Relaxed structures: Nb2CuSi2

Films of Nb2CuSi2 with (100) faces were cut to different thicknesses. Each has the bulk's composition, and bare surfaces. Indices refer to the conventional cell of the ordered crystal (Immm). The in-plane lattice was held at the bulk's, and all atoms relaxed.

Nb2CuSi2 (Immm), relaxed in PBEsol:
{"group": "Immm", "cell": {"a": 3.669, "b": 5.153, "c": 7.577}, "sites": [["Cu", "2b", 0, 0.5, 0.5], ["Nb", "4i", 0, 0, 0.2998], ["Si", "4g", 0, 0.2694, 0]]}

Nb2CuSi2 (Immm), relaxed in r2SCAN+SOC:
{"group": "Immm", "cell": {"a": 3.693, "b": 5.153, "c": 7.623}, "sites": [["Cu", "2b", 0, 0.5, 0.5], ["Nb", "4i", 0, 0, 0.3004], ["Si", "4g", 0, 0.2686, 0]]}

The (100) surface of Nb2CuSi2 (Immm), 3.7 Å film, relaxed in r2SCAN:
10
Lattice="5.1526 0 0 0 7.6223 0 0 0 14.8344" pbc="T T F"
Cu 0 0 6.423
Si 1.376 3.811 6.368
Si 3.776 3.811 6.368
Nb 2.576 1.465 6.899
Nb 2.576 6.157 6.899
Nb 0 2.346 7.935
Nb 0 5.276 7.935
Cu 2.576 3.811 8.411
Si 1.2 0 8.466
Si 3.953 0 8.466

The (100) surface of Nb2CuSi2 (Immm), 3.7 Å film, relaxed in PBEsol:
10
Lattice="5.1526 0 0 0 7.5773 0 0 0 14.8344" pbc="T T F"
Cu 0 0 6.424
Si 1.376 3.789 6.369
Si 3.776 3.789 6.369
Nb 2.576 1.453 6.907
Nb 2.576 6.124 6.907
Nb 0 2.335 7.928
Nb 0 5.242 7.928
Cu 2.576 3.789 8.41
Si 1.2 0 8.465
Si 3.953 0 8.465

The (100) surface of Nb2CuSi2 (Immm), 3.7 Å film, relaxed in r2SCAN+SOC:
10
Lattice="5.1528 0 0 0 7.623 0 0 0 14.8344" pbc="T T F"
Cu 0 0 6.424
Si 1.376 3.811 6.368
Si 3.776 3.811 6.368
Nb 2.576 1.466 6.898
Nb 2.576 6.157 6.898
Nb 0 2.345 7.936
Nb 0 5.278 7.936
Cu 2.576 3.811 8.41
Si 1.2 0 8.466
Si 3.953 0 8.466

The (100) surface of Nb2CuSi2 (Immm), 5.5 Å film, relaxed in r2SCAN:
15
Lattice="5.1526 0 0 0 7.6223 0 0 0 16.6687" pbc="T T F"
Cu 0 0 6.445
Si 1.255 3.811 6.397
Si 3.898 3.811 6.397
Nb 2.576 1.533 6.699
Nb 2.576 6.089 6.699
Si 1.309 0 8.334
Si 3.844 0 8.334
Nb 0 2.339 8.334
Cu 2.576 3.811 8.334
Nb 0 5.284 8.334
Nb 2.576 1.533 9.97
Nb 2.576 6.089 9.97
Cu 0 0 10.223
Si 1.255 3.811 10.272
Si 3.898 3.811 10.272

The (100) surface of Nb2CuSi2 (Immm), 5.5 Å film, relaxed in PBEsol:
15
Lattice="5.1526 0 0 0 7.5773 0 0 0 16.6687" pbc="T T F"
Cu 0 0 6.449
Si 1.245 3.789 6.405
Si 3.908 3.789 6.405
Nb 2.576 1.527 6.713
Nb 2.576 6.051 6.713
Si 1.309 0 8.334
Si 3.843 0 8.334
Nb 0 2.325 8.334
Cu 2.576 3.789 8.334
Nb 0 5.252 8.334
Nb 2.576 1.527 9.956
Nb 2.576 6.051 9.956
Cu 0 0 10.219
Si 1.245 3.789 10.264
Si 3.908 3.789 10.264

The (100) surface of Nb2CuSi2 (Immm), 5.5 Å film, relaxed in r2SCAN+SOC:
15
Lattice="5.1528 0 0 0 7.623 0 0 0 16.6687" pbc="T T F"
Cu 0 0 6.445
Si 1.254 3.811 6.396
Si 3.899 3.811 6.396
Nb 2.576 1.536 6.702
Nb 2.576 6.087 6.702
Si 1.308 0 8.334
Si 3.845 0 8.334
Nb 0 2.338 8.334
Cu 2.576 3.811 8.334
Nb 0 5.285 8.334
Nb 2.576 1.536 9.967
Nb 2.576 6.087 9.967
Cu 0 0 10.224
Si 1.254 3.811 10.273
Si 3.899 3.811 10.273

The (100) surface of Nb2CuSi2 (Immm), 7.3 Å film, relaxed in r2SCAN:
20
Lattice="5.1526 0 0 0 7.6223 0 0 0 18.5031" pbc="T T F"
Cu 0 0 6.437
Si 1.261 3.811 6.394
Si 3.892 3.811 6.394
Nb 2.576 1.559 6.717
Nb 2.576 6.063 6.717
Si 1.368 0 8.313
Si 3.785 0 8.313
Nb 0 2.323 8.287
Nb 0 5.299 8.287
Cu 2.576 3.811 8.364
Cu 0 0 10.139
Nb 2.576 1.488 10.216
Si 1.208 3.811 10.19
Si 3.944 3.811 10.19
Nb 2.576 6.134 10.216
Nb 0 2.252 11.786
Nb 0 5.37 11.786
Si 1.316 0 12.109
Si 3.837 0 12.109
Cu 2.576 3.811 12.066

The (100) surface of Nb2CuSi2 (Immm), 7.3 Å film, relaxed in PBEsol:
20
Lattice="5.1526 0 0 0 7.5773 0 0 0 18.5031" pbc="T T F"
Si 1.254 3.789 6.411
Si 3.899 3.789 6.411
Cu 0 0 6.451
Nb 2.576 1.551 6.736
Nb 2.576 6.026 6.736
Si 1.37 0 8.323
Si 3.782 0 8.323
Nb 0 2.305 8.293
Nb 0 5.272 8.293
Cu 2.576 3.789 8.365
Cu 0 0 10.138
Nb 2.576 1.484 10.21
Si 1.206 3.789 10.18
Si 3.946 3.789 10.18
Nb 2.576 6.094 10.21
Nb 0 2.238 11.767
Nb 0 5.34 11.767
Si 1.323 0 12.092
Si 3.83 0 12.092
Cu 2.576 3.789 12.052

The (100) surface of Nb2CuSi2 (Immm), 7.3 Å film, relaxed in r2SCAN+SOC:
20
Lattice="5.1528 0 0 0 7.623 0 0 0 18.5031" pbc="T T F"
Cu 0 0 6.437
Si 1.261 3.811 6.394
Si 3.892 3.811 6.394
Nb 2.576 1.559 6.717
Nb 2.576 6.064 6.717
Si 1.368 0 8.313
Si 3.785 0 8.313
Nb 0 2.323 8.287
Nb 0 5.3 8.287
Cu 2.576 3.811 8.364
Cu 0 0 10.139
Nb 2.576 1.489 10.216
Si 1.209 3.811 10.19
Si 3.944 3.811 10.19
Nb 2.576 6.134 10.216
Nb 0 2.252 11.786
Nb 0 5.371 11.786
Si 1.316 0 12.109
Si 3.837 0 12.109
Cu 2.576 3.811 12.066
